Relaxed structures: Sn4S4Te3Se

In a sheet of Sn4S4Te3Se, every Sn atom was replaced by Ti, Ge, Zr or Hf. Each began in the structure of Sn4S4Te3Se, and the atoms and the in-plane lattice relaxed within its symmetry.

A sheet of Sn4S4Te3Se, relaxed in LDA (GPAW):
12
Lattice="7.4996 0 0 -3.7498 6.4949 0 0 0 16.3354" pbc="T T F"
S -1.835 3.271 6.516
S 1.835 3.271 6.516
S 0 6.448 6.516
S 0 0 6.574
Sn 3.75 2.165 7.856
Sn 0 2.187 7.978
Sn -1.856 5.402 7.978
Sn 1.856 5.402 7.978
Se 0 4.33 9.57
Te 1.906 1.1 9.843
Te 5.594 1.1 9.843
Te 3.75 4.294 9.843

A sheet of Ti4S4Te3Se, relaxed in LDA (GPAW):
12
Lattice="6.8716 0 0 -3.4358 5.951 0 0 0 16.2318" pbc="T T F"
S 3.436 0.013 6.549
S 1.729 2.969 6.549
S 5.143 2.969 6.549
S 0 0 6.616
Ti 0 2.026 7.842
Ti 3.436 1.984 7.833
Ti -1.681 4.938 7.842
Ti 1.681 4.938 7.842
Se 0 3.967 9.468
Te 1.712 0.989 9.739
Te 5.159 0.989 9.739
Te 3.436 3.974 9.739

A sheet of Ge4S4Te3Se, unstable to distortion according to a learned potential, relaxed in LDA (GPAW):
12
Lattice="7.0064 0 0 -3.5032 6.0677 0 0 0 16.1409" pbc="T T F"
S -1.722 3.051 6.483
S 1.722 3.051 6.483
S 0 6.033 6.483
S 0 0 6.552
Ge 3.503 2.023 7.682
Ge 0 2.051 7.861
Ge -1.727 5.042 7.861
Ge 1.727 5.042 7.861
Se 0 4.045 9.39
Te 1.802 1.04 9.711
Te 5.204 1.04 9.711
Te 3.503 3.987 9.711

A sheet of Zr4S4Te3Se, relaxed in LDA (GPAW):
12
Lattice="7.395 0 0 -3.6975 6.4043 0 0 0 16.3714" pbc="T T F"
S 0 0 6.624
S 3.697 0.014 6.589
S 1.861 3.195 6.589
S 5.534 3.195 6.589
Zr 3.698 2.135 7.908
Zr 0 2.163 7.915
Zr -1.824 5.323 7.915
Zr 1.824 5.323 7.915
Se 0 4.27 9.541
Te 1.842 1.064 9.837
Te 5.553 1.064 9.837
Te 3.697 4.277 9.837

A sheet of Hf4S4Te3Se, relaxed in LDA (GPAW):
12
Lattice="7.349 0 0 -3.6745 6.3644 0 0 0 16.3592" pbc="T T F"
S 0 0 6.624
S 3.674 0.013 6.591
S 1.849 3.176 6.591
S 5.5 3.176 6.591
Hf 0 2.149 7.918
Hf 3.674 2.121 7.911
Hf -1.814 5.29 7.918
Hf 1.814 5.29 7.918
Se 0 4.243 9.525
Te 1.832 1.058 9.815
Te 5.517 1.058 9.815
Te 3.674 4.249 9.815

A sheet of Zr4S4Te3Se, held on the lattice of Sn4S4Te3Se, relaxed in LDA (GPAW):
12
Lattice="7.5203 0 0 -3.7602 6.5128 0 0 0 16.3354" pbc="T T F"
S 3.76 0.017 6.615
S 1.895 3.248 6.615
S 5.625 3.248 6.615
S 0 0 6.65
Zr 0 2.202 7.903
Zr 3.76 2.171 7.903
Zr -1.853 5.412 7.903
Zr 1.853 5.412 7.903
Se 0 4.342 9.503
Te 1.871 1.08 9.801
Te 5.649 1.08 9.801
Te 3.76 4.352 9.801
